Relaxed structures: BaPbHf2O6

Biaxial strain was applied to BaPbHf2O6 in the (110) plane. Positive strain is tensile. The atoms and the rest of the lattice relaxed, so that the only stress is the imposed one.

BaPbHf2O6 (P4/mmm), +0.75% biaxial strain in the (110) plane, relaxed in PBEsol (VASP):
{"group": "Cmmm", "cell": {"a": 5.812, "b": 5.887, "c": 8.321}, "sites": [["Ba", "2c", 0, 0.5, 0.5], ["Hf", "4k", 0, 0, 0.2472], ["O", "2a", 0, 0, 0], ["O", "2d", 0, 0, 0.5], ["O", "8m", 0.25, 0.25, 0.2483], ["Pb", "2b", 0, 0.5, 0]]}

BaPbHf2O6 (P4/mmm), +1.5% biaxial strain in the (110) plane, relaxed in PBEsol (VASP):
{"group": "Cmmm", "cell": {"a": 5.78, "b": 5.931, "c": 8.383}, "sites": [["Ba", "2c", 0, 0.5, 0.5], ["Hf", "4k", 0, 0, 0.2472], ["O", "2a", 0, 0, 0], ["O", "2d", 0, 0, 0.5], ["O", "8m", 0.25, 0.25, 0.2483], ["Pb", "2b", 0, 0.5, 0]]}

BaPbHf2O6 (P4/mmm), +2.25% biaxial strain in the (110) plane, relaxed in PBEsol (VASP):
{"group": "Cmmm", "cell": {"a": 5.75, "b": 5.975, "c": 8.444}, "sites": [["Ba", "2c", 0, 0.5, 0.5], ["Hf", "4k", 0, 0, 0.247], ["O", "2a", 0, 0, 0], ["O", "2d", 0, 0, 0.5], ["O", "8m", 0.25, 0.25, 0.2483], ["Pb", "2b", 0, 0.5, 0]]}

BaPbHf2O6 (P4/mmm), +2.25% biaxial strain in the (110) plane, other dimensions held, relaxed in PBEsol (VASP):
{"group": "Cmmm", "cell": {"a": 5.843, "b": 5.975, "c": 8.444}, "sites": [["Ba", "2c", 0, 0.5, 0.5], ["Hf", "4k", 0, 0, 0.247], ["O", "2a", 0, 0, 0], ["O", "2d", 0, 0, 0.5], ["O", "8m", 0.25, 0.25, 0.2482], ["Pb", "2b", 0, 0.5, 0]]}
